Crystal record: Ba2SrCa (P4mm)

The starting structure is a calculated one from the Alexandria database (agm003191479).

Structure relaxed by r2SCAN in our DFT code. Also run on that structure: the hybrid HSE06 (our DFT code) and the hybrid HISS+SOC (our DFT code). Relaxed separately: PBEsol (our DFT code).

Computing times, on virtual CPUs of a shared AMD EPYC server
Method | k-points | One run
r2SCAN (our DFT code) | 8×8×4 | 54 s on 1 CPU
r2SCAN (VASP) | 8×8×4 | not given
PBEsol (our DFT code) | 8×8×4 | 33 s on 1 CPU
r2SCAN+D3(BJ)-ATM+SOC (our DFT code) | 8×8×4 | 1.8 min on 1 CPU
OFR2 (VASP) | 8×8×4 | not given
HSE06 (our DFT code) | 8×8×4 | 52 s on 6 CPUs
HISS+SOC (our DFT code) | 8×8×4 | 2.7 min on 16 CPUs
One run is the wall time to compute the 4-atom cell from scratch, at fixed geometry with those k-points, plus any analysis of its bands, orbitals and charges, which differs between methods.

The Fermi velocity is from interpolated bands, which at times puts it 10 to 20% too low. HSE06 tends to make a metal's bands too wide and its moments too large, so a GGA is often nearer to measurement. HISS+SOC tends to make a metal's bands too wide and its moments too large, so a GGA is often nearer to measurement. HISS is a doubly range-separated hybrid on PBE, with exact exchange only at middle range. The density of states is a broadened average over interpolated bands, and can be 20% or more from the value at the Fermi level itself.

Property | Method and value
Formation energy (eV/atom) | r2SCAN gives 0.020, PBEsol gives 0.016
Volume per atom (Å³) | r2SCAN gives 57.13, PBEsol gives 51.85
Bulk modulus (GPa) | PBEsol gives 11
Density of states at E_F (states/eV per atom) | r2SCAN gives 1.17, HSE06 gives 0.87, PBEsol gives 1.30, HISS+SOC gives 0.86
Shear modulus (GPa) | PBEsol gives 6
Highest phonon at Γ (cm⁻¹) | PBEsol gives 127
Mean Fermi velocity (10⁵ m/s) | r2SCAN gives 2.2, HSE06 gives 2.6, PBEsol gives 2.1, HISS+SOC gives 2.6

It has no band gap in r2SCAN. It has none in HSE06 or HISS+SOC either.

At 0 K, PBEsol finds no imaginary vibration at the zone centre, though the machine-learned potential PET-OMat-S finds a vibration that is very soft or unstable.

Tetragonal, P4mm (No. 99), with a = 4.971 Å, c = 9.248 Å
Ca 1b (1/2, 1/2, 0.238)
Sr 1a (0, 0, 0.464)
Ba 1a (0, 0, 0.999), 1b (1/2, 1/2, 0.723)